Crystal record: ZrTiV2Si4 (Pmm2)

The starting structure is that of TiSi (Pmm2), with 1/2 of the Ti replaced by V and 1/4 of the Ti replaced by Zr in one ordered arrangement.

We optimised the atoms and lattice with plane-wave r2SCAN in our DFT code, keeping the symmetry. We then ran AM05 (VASP) on the result. For comparison we relaxed it with PBE (our DFT code) and the machine-learned potential PET-OMat-S.

Computing times, on virtual CPUs of a shared Intel Xeon (Granite Rapids) server
Method | k-points | One run
r2SCAN (our DFT code) | 11×5×8 | 3.2 min on 1 CPU
r2SCAN (VASP) | 11×5×8 | not given
PBE (our DFT code) | 11×5×8 | 97 s on 1 CPU
AM05 (VASP) | 11×5×8 | not given
revTPSS (VASP) | 11×5×8 | not given
PET-OMat-S | n/a | under 1 s on 1 CPU
One run is the wall time to compute the 8-atom cell from scratch, at fixed geometry with those k-points, plus any analysis of its bands, orbitals and charges, which differs between methods.

A machine-learned potential finds that this structure, once disturbed, distorts and gains at least 151 meV per atom. The density of states is a broadened average over interpolated bands, and can be 20% or more from the value at the Fermi level itself.

The crystal is orthorhombic (Pmm2). Its primitive cell in extended XYZ format, in Å:
8
Lattice="3.5364 0 0 0 7.2568 0 0 0 4.6647" pbc="T T T"
Si 0 5.468 2.292
Si 0 1.789 2.292
Si 1.768 1.954 0.575
Si 1.768 5.303 0.575
Ti 1.768 3.628 2.904
V 0 3.628 0.504
V 1.768 0 2.221
Zr 0 0 4.526

Method | Formation energy (eV/atom) | Volume per atom (Å³) | Density of states at E_F (states/eV per atom)
r2SCAN | −0.419 | 14.96 | 0.51
PBE | −0.410 | 15.11 | 0.59
PET-OMat-S | −0.418 | 15.02 | n/a
AM05 | n/a | n/a | 0.60

It has no band gap in r2SCAN, and the states at the Fermi level are mainly V d and Ti d.

At 0 K, PET-OMat-S finds it unstable against strain.